Relaxed structures: CdHgZn2Se4

In CdHgZn2Se4, a fraction x of the Se atoms was replaced by Te. Every composition used one cell of 8 atoms with 4 of these sites, and the atoms and the lattice relaxed.

CdHgZn2Se4 (P-42m), relaxed in AM05 (Quantum ESPRESSO):
{"group": "P-42m", "cell": {"a": 5.854, "c": 5.95}, "sites": [["Cd", "1a", 0, 0, 0], ["Hg", "1d", 0.5, 0.5, 0], ["Se", "4n", 0.2485, 0.2485, 0.7248], ["Zn", "2f", 0, 0.5, 0.5]]}

CdHgZn2Se4 (P-42m), relaxed in vdW-DF3-opt1 (Quantum ESPRESSO):
{"group": "P-42m", "cell": {"a": 5.85, "c": 5.965}, "sites": [["Cd", "1a", 0, 0, 0], ["Hg", "1d", 0.5, 0.5, 0], ["Se", "4n", 0.2481, 0.2481, 0.7241], ["Zn", "2f", 0, 0.5, 0.5]]}

CdHgZn2Se4 (P-42m), relaxed in r2SCAN+D3(BJ)+SOC (our DFT code):
{"group": "P-42m", "cell": {"a": 5.832, "c": 5.946}, "sites": [["Cd", "1a", 0, 0, 0], ["Hg", "1d", 0.5, 0.5, 0], ["Se", "4n", 0.2488, 0.2488, 0.7248], ["Zn", "2f", 0, 0.5, 0.5]]}

CdHgZn2Se4 (P-42m), relaxed in PBE0 (our DFT code):
{"group": "P-42m", "cell": {"a": 5.896, "c": 5.977}, "sites": [["Cd", "1a", 0, 0, 0], ["Hg", "1d", 0.5, 0.5, 0], ["Se", "4n", 0.2488, 0.2488, 0.7266], ["Zn", "2f", 0, 0.5, 0.5]]}

CdHgZn2TeSe3 (Cm), relaxed in HSE06 (our DFT code):
{"group": "Cm", "cell": {"a": 8.471, "b": 8.531, "c": 6.087, "beta": 90.02}, "sites": [["Cd", "2a", 0.0085, 0, 0.0113], ["Hg", "2a", 0.4988, 0, 0.0072], ["Se", "2a", 0.2491, 0, 0.7279], ["Se", "4b", 0.4979, 0.2505, 0.2718], ["Te", "2a", 0.2528, 0.5, 0.7251], ["Zn", "4b", 0.2475, 0.2385, 0.4924]]}

CdHgZn2TeSe3 (Cm), relaxed in r2SCAN (our DFT code):
{"group": "Cm", "cell": {"a": 8.423, "b": 8.493, "c": 6.091, "beta": 90.04}, "sites": [["Cd", "2a", 0.0098, 0, 0.0114], ["Hg", "2a", 0.4996, 0, 0.0077], ["Se", "2a", 0.2491, 0, 0.7249], ["Se", "4b", 0.4972, 0.2511, 0.2738], ["Te", "2a", 0.2535, 0.5, 0.7235], ["Zn", "4b", 0.2468, 0.2385, 0.4924]]}

CdHgZn2TeSe3 (Cm), relaxed in PBE0 (our DFT code):
{"group": "Cm", "cell": {"a": 8.462, "b": 8.523, "c": 6.083, "beta": 90.03}, "sites": [["Cd", "2a", 0.0085, 0, 0.0114], ["Hg", "2a", 0.4985, 0, 0.0072], ["Se", "2a", 0.249, 0, 0.7277], ["Se", "4b", 0.498, 0.2505, 0.2719], ["Te", "2a", 0.2527, 0.5, 0.7252], ["Zn", "4b", 0.2476, 0.2386, 0.4924]]}

CdHgZn2Te2Se2 (P2), relaxed in PBEsol (our DFT code):
{"group": "P2", "cell": {"a": 6.056, "b": 6.03, "c": 6.142, "beta": 90.11}, "sites": [["Cd", "1a", 0, 0.982, 0], ["Hg", "1c", 0.5, 0.5018, 0], ["Se", "2e", 0.2521, 0.7524, 0.7286], ["Te", "2e", 0.2444, 0.2501, 0.2756], ["Zn", "1b", 0, 0.5298, 0.5], ["Zn", "1d", 0.5, 0.9814, 0.5]]}

CdHgZn2Te2Se2 (P2), relaxed in r2SCAN (our DFT code):
{"group": "P2", "cell": {"a": 6.102, "b": 6.069, "c": 6.206, "beta": 90.15}, "sites": [["Cd", "1a", 0, 0.9804, 0], ["Hg", "1c", 0.5, 0.5004, 0], ["Se", "2e", 0.2521, 0.7529, 0.7271], ["Te", "2e", 0.2441, 0.2505, 0.2752], ["Zn", "1b", 0, 0.5302, 0.5], ["Zn", "1d", 0.5, 0.9821, 0.5]]}

CdHgZn2Te2Se2 (P2), relaxed in AM05 (Quantum ESPRESSO):
{"group": "P2", "cell": {"a": 6.081, "b": 6.057, "c": 6.169, "beta": 90.08}, "sites": [["Cd", "1a", 0, 0.9828, 0], ["Hg", "1c", 0.5, 0.5024, 0], ["Se", "2e", 0.2516, 0.7523, 0.7282], ["Te", "2e", 0.2448, 0.25, 0.2761], ["Zn", "1b", 0, 0.5299, 0.5], ["Zn", "1d", 0.5, 0.9804, 0.5]]}

CdHgZn2Te2Se2 (P2), relaxed in vdW-DF3-opt1 (Quantum ESPRESSO):
{"group": "P2", "cell": {"a": 6.079, "b": 6.047, "c": 6.183, "beta": 90.12}, "sites": [["Cd", "1a", 0, 0.9811, 0], ["Hg", "1c", 0.5, 0.5008, 0], ["Se", "2e", 0.2523, 0.7527, 0.7278], ["Te", "2e", 0.2433, 0.2498, 0.2767], ["Zn", "1b", 0, 0.5317, 0.5], ["Zn", "1d", 0.5, 0.9813, 0.5]]}

CdHgZn2Te2Se2 (P2), relaxed in r2SCAN+D3(BJ)+SOC (our DFT code):
{"group": "P2", "cell": {"a": 6.061, "b": 6.028, "c": 6.163, "beta": 90.21}, "sites": [["Cd", "1a", 0, 0.9792, 0], ["Hg", "1c", 0.5, 0.5008, 0], ["Se", "2e", 0.253, 0.7525, 0.7276], ["Te", "2e", 0.2441, 0.251, 0.2747], ["Zn", "1b", 0, 0.5303, 0.5], ["Zn", "1d", 0.5, 0.9826, 0.5]]}

CdHgZn2Te2Se2 (P2), relaxed in PBE0 (our DFT code):
{"group": "P2", "cell": {"a": 6.121, "b": 6.097, "c": 6.194, "beta": 90.12}, "sites": [["Cd", "1a", 0, 0.9825, 0], ["Hg", "1c", 0.5, 0.5023, 0], ["Se", "2e", 0.2517, 0.7522, 0.7295], ["Te", "2e", 0.2455, 0.2506, 0.2737], ["Zn", "1b", 0, 0.5286, 0.5], ["Zn", "1d", 0.5, 0.981, 0.5]]}

CdHgZn2Te2Se2 (P2), relaxed in vdW-DF-cx (SIESTA):
{"group": "P2", "cell": {"a": 6.132, "b": 6.092, "c": 6.217, "beta": 90.2}, "sites": [["Cd", "1a", 0, 0.9798, 0], ["Hg", "1c", 0.5, 0.4963, 0], ["Se", "2e", 0.2549, 0.7523, 0.732], ["Te", "2e", 0.2415, 0.2505, 0.276], ["Zn", "1b", 0, 0.5362, 0.5], ["Zn", "1d", 0.5, 0.9821, 0.5]]}

CdHgZn2Te3Se (Cm), relaxed in PBE0 (our DFT code):
{"group": "Cm", "cell": {"a": 8.814, "b": 8.781, "c": 6.286, "beta": 90.18}, "sites": [["Cd", "2a", 0.0089, 0, 0.9846], ["Hg", "2a", 0.0014, 0.5, 0.9992], ["Se", "2a", 0.2524, 0, 0.732], ["Te", "2a", 0.2497, 0.5, 0.7261], ["Te", "4b", 0.4969, 0.2531, 0.2705], ["Zn", "4b", 0.247, 0.2369, 0.5086]]}

CdHgZn2Te4 (P-42m), relaxed in AM05 (Quantum ESPRESSO):
{"group": "P-42m", "cell": {"a": 6.29, "c": 6.357}, "sites": [["Cd", "1a", 0, 0, 0], ["Hg", "1d", 0.5, 0.5, 0], ["Te", "4n", 0.2492, 0.2492, 0.729], ["Zn", "2f", 0, 0.5, 0.5]]}

CdHgZn2Te4 (P-42m), relaxed in r2SCAN+D3(BJ)+SOC (our DFT code):
{"group": "P-42m", "cell": {"a": 6.268, "c": 6.343}, "sites": [["Cd", "1a", 0, 0, 0], ["Hg", "1d", 0.5, 0.5, 0], ["Te", "4n", 0.2497, 0.2497, 0.7294], ["Zn", "2f", 0, 0.5, 0.5]]}

CdHgZn2Te4 (P-42m), relaxed in PBE0 (our DFT code):
{"group": "P-42m", "cell": {"a": 6.329, "c": 6.383}, "sites": [["Cd", "1a", 0, 0, 0], ["Hg", "1d", 0.5, 0.5, 0], ["Te", "4n", 0.2496, 0.2496, 0.7307], ["Zn", "2f", 0, 0.5, 0.5]]}
